Relaxed structures: CaPb2Br6

Sheets with different numbers of layers were taken from layered CaPb2Br6, stacked as in the bulk. Each sheet stands free in vacuum, and its atoms and in-plane lattice relaxed.

CaPb2Br6 (C2/m), relaxed in rVV10 (our DFT code):
{"group": "C2/m", "cell": {"a": 17.541, "b": 4.387, "c": 7.919, "beta": 90.41}, "sites": [["Br", "4i", 0.0107, 0.5, 0.7529], ["Br", "4i", 0.1532, 0, 0.4685], ["Br", "4i", 0.1638, 0, 0.0035], ["Ca", "2a", 0, 0, 0], ["Pb", "4i", 0.1845, 0.5, 0.7213]]}

CaPb2Br6 (C2/m), relaxed in LDA (CP2K):
{"group": "C2/m", "cell": {"a": 17.093, "b": 4.261, "c": 7.664, "beta": 90.21}, "sites": [["Br", "4i", 0.0118, 0.5, 0.7487], ["Br", "4i", 0.1529, 0, 0.4667], ["Br", "4i", 0.1645, 0, 0.001], ["Ca", "2a", 0, 0, 0], ["Pb", "4i", 0.184, 0.5, 0.7196]]}

A sheet of CaPb2Br6 (C2/m), 1 layer, relaxed in r2SCAN+rVV10 (our DFT code):
9
Lattice="11.5229 -0.0628 0 -0.7847 4.2428 0 0 0 16.8785" pbc="T T F"
Br 4.939 0.914 6.732
Br 8.395 3.747 6.797
Br 0.763 2.335 6.87
Ca 0 0 8.439
Pb 7.443 1.377 8.434
Pb 3.295 2.803 8.445
Br 9.975 1.845 10.008
Br 2.344 0.433 10.081
Br 5.799 3.266 10.146

A sheet of CaPb2Br6 (C2/m), 1 layer, relaxed in rVV10 (our DFT code):
9
Lattice="11.598 -0.0627 0 -0.7896 4.2694 0 0 0 16.8785" pbc="T T F"
Br 4.965 0.918 6.692
Br 0.757 2.348 6.845
Br 8.468 3.774 6.753
Ca 0 0 8.439
Pb 7.494 1.386 8.423
Pb 3.314 2.821 8.455
Br 10.051 1.859 10.034
Br 2.34 0.433 10.126
Br 5.843 3.288 10.187

A sheet of CaPb2Br6 (C2/m), 1 layer, relaxed in LDA (CP2K):
9
Lattice="11.2311 -0.0629 0 -0.7654 4.1386 0 0 0 16.8785" pbc="T T F"
Br 4.822 0.892 6.738
Br 8.17 3.651 6.807
Br 0.746 2.278 6.871
Ca 0 0 8.439
Pb 7.246 1.34 8.439
Pb 3.22 2.736 8.439
Br 9.72 1.798 10.008
Br 2.296 0.425 10.071
Br 5.643 3.184 10.14

A sheet of CaPb2Br6 (C2/m), 2 layers, relaxed in r2SCAN+rVV10 (our DFT code):
18
Lattice="11.7715 -0.0296 0 -0.7893 4.2674 0 0 0 22.7326" pbc="T T F"
Br 8.849 3.843 6.449
Br 4.725 0.874 7.126
Br 1.085 2.407 7.062
Pb 7.719 1.428 7.989
Ca 0.014 0.003 8.308
Pb 3.397 2.835 8.96
Br 10.062 1.861 9.723
Br 6.395 3.39 9.808
Br 2.062 0.381 10.296
Br 3.806 2.911 12.437
Br 10.455 4.14 12.925
Br 7.577 1.401 13.009
Pb 2.471 0.457 13.773
Ca 5.854 3.289 14.425
Pb 9.921 1.835 14.744
Br 1.143 2.418 15.607
Br 4.783 0.885 15.67
Br 8.001 3.687 16.284

A sheet of CaPb2Br6 (C2/m), 2 layers, relaxed in rVV10 (our DFT code):
18
Lattice="11.8189 -0.0367 0 -0.795 4.2983 0 0 0 22.7326" pbc="T T F"
Br 8.859 3.861 6.422
Br 4.788 0.886 7.006
Br 1.054 2.418 6.977
Pb 7.743 1.432 8.012
Ca 0.016 0.003 8.285
Pb 3.419 2.855 8.888
Br 10.148 1.877 9.758
Br 6.388 3.404 9.877
Br 2.102 0.389 10.271
Br 3.787 2.923 12.462
Br 10.526 4.169 12.855
Br 7.56 1.398 12.974
Pb 2.471 0.457 13.845
Ca 5.873 3.309 14.447
Pb 9.966 1.843 14.721
Br 1.102 2.426 15.727
Br 4.835 0.894 15.756
Br 8.054 3.712 16.311

A sheet of CaPb2Br6 (C2/m), 2 layers, relaxed in LDA (CP2K):
18
Lattice="11.4924 -0.0311 0 -0.7714 4.1707 0 0 0 22.7326" pbc="T T F"
Br 8.59 3.746 6.569
Br 1.055 2.352 7.123
Br 4.621 0.855 7.171
Pb 7.509 1.389 8.117
Ca -0.001 0 8.382
Pb 3.318 2.77 8.992
Br 9.825 1.817 9.82
Br 6.221 3.307 9.927
Br 2.031 0.376 10.326
Br 3.697 2.84 12.406
Br 10.229 4.048 12.806
Br 7.395 1.368 12.913
Pb 2.411 0.446 13.741
Ca 5.729 3.216 14.35
Pb 9.712 1.796 14.616
Br 4.674 0.864 15.61
Br 1.107 2.361 15.561
Br 7.859 3.61 16.164
